Relaxed structures: Co3Pt2Si5

In Co3Pt2Si5, every Pt atom was replaced by Ni, Ru, Pd or Ir. Each began in the structure of Co3Pt2Si5, and the atoms and the lattice relaxed within its symmetry.

Co3Pt2Si5 (C2/m), unstable to distortion according to a learned potential, relaxed in PBEsol (VASP):
{"group": "C2/m", "cell": {"a": 13.307, "b": 3.564, "c": 5.485, "beta": 109.17}, "sites": [["Co", "2b", 0, 0.5, 0], ["Co", "4i", 0.1743, 0.5, 0.5168], ["Pt", "4i", 0.1151, 0, 0.8254], ["Si", "2d", 0, 0.5, 0.5], ["Si", "4i", 0.0958, 0, 0.2788], ["Si", "4i", 0.2029, 0.5, 0.1357]]}

Co3Ni2Si5 (C2/m), relaxed in PBEsol (VASP):
{"group": "C2/m", "cell": {"a": 11.632, "b": 3.927, "c": 4.802, "beta": 105.05}, "sites": [["Co", "2b", 0, 0.5, 0], ["Co", "4i", 0.1985, 0.5, 0.8064], ["Ni", "4i", 0.1014, 0, 0.3951], ["Si", "2d", 0, 0.5, 0.5], ["Si", "4i", 0.1005, 0, 0.8988], ["Si", "4i", 0.2006, 0.5, 0.2999]]}

Co3Ru2Si5 (C2/m), relaxed in r2SCAN (VASP):
{"group": "C2/m", "cell": {"a": 11.698, "b": 4.187, "c": 4.869, "beta": 105.09}, "sites": [["Co", "2b", 0, 0.5, 0], ["Co", "4i", 0.1835, 0.5, 0.4688], ["Ru", "4i", 0.0997, 0, 0.7489], ["Si", "2d", 0, 0.5, 0.5], ["Si", "4i", 0.1173, 0, 0.2546], ["Si", "4i", 0.1902, 0.5, 0.9667]]}

Co3Ru2Si5 (C2/m), relaxed in PBEsol (VASP):
{"group": "C2/m", "cell": {"a": 11.712, "b": 4.178, "c": 4.867, "beta": 105.28}, "sites": [["Co", "2b", 0, 0.5, 0], ["Co", "4i", 0.1841, 0.5, 0.4699], ["Ru", "4i", 0.1, 0, 0.7477], ["Si", "2d", 0, 0.5, 0.5], ["Si", "4i", 0.116, 0, 0.2538], ["Si", "4i", 0.1903, 0.5, 0.9695]]}

Co3Pd2Si5 (C2/m), unstable to distortion according to a learned potential, relaxed in PBEsol (VASP):
{"group": "C2/m", "cell": {"a": 11.641, "b": 3.64, "c": 5.958, "beta": 99.41}, "sites": [["Co", "2b", 0, 0.5, 0], ["Co", "4i", 0.1598, 0.5, 0.7677], ["Pd", "4i", 0.1498, 0, 0.4133], ["Si", "2d", 0, 0.5, 0.5], ["Si", "4i", 0.0499, 0, 0.8114], ["Si", "4i", 0.209, 0.5, 0.1575]]}

Co3Ir2Si5 (C2/m), unstable to distortion according to a learned potential, relaxed in PBEsol (VASP):
{"group": "C2/m", "cell": {"a": 13.101, "b": 3.617, "c": 5.31, "beta": 109.53}, "sites": [["Co", "2b", 0, 0.5, 0], ["Co", "4i", 0.1816, 0.5, 0.5307], ["Ir", "4i", 0.109, 0, 0.8172], ["Si", "2d", 0, 0.5, 0.5], ["Si", "4i", 0.1007, 0, 0.2828], ["Si", "4i", 0.2028, 0.5, 0.1224]]}

Co3Ni2Si5 (C2/m), held on the lattice of Co3Pt2Si5, relaxed in r2SCAN (VASP):
{"group": "C2/m", "cell": {"a": 13.274, "b": 3.562, "c": 5.524, "beta": 108.23}, "sites": [["Co", "2b", 0, 0.5, 0], ["Co", "4i", 0.1714, 0.5, 0.4983], ["Ni", "4i", 0.1135, 0, 0.8237], ["Si", "2d", 0, 0.5, 0.5], ["Si", "4i", 0.0903, 0, 0.2682], ["Si", "4i", 0.2036, 0.5, 0.106]]}

Co3Ni2Si5 (C2/m), held on the lattice of Co3Pt2Si5, relaxed in PBEsol (VASP):
{"group": "C2/m", "cell": {"a": 13.308, "b": 3.564, "c": 5.484, "beta": 109.16}, "sites": [["Co", "2b", 0, 0.5, 0], ["Co", "4i", 0.1742, 0.5, 0.5096], ["Ni", "4i", 0.1127, 0, 0.8213], ["Si", "2d", 0, 0.5, 0.5], ["Si", "4i", 0.0919, 0, 0.2721], ["Si", "4i", 0.2046, 0.5, 0.1109]]}
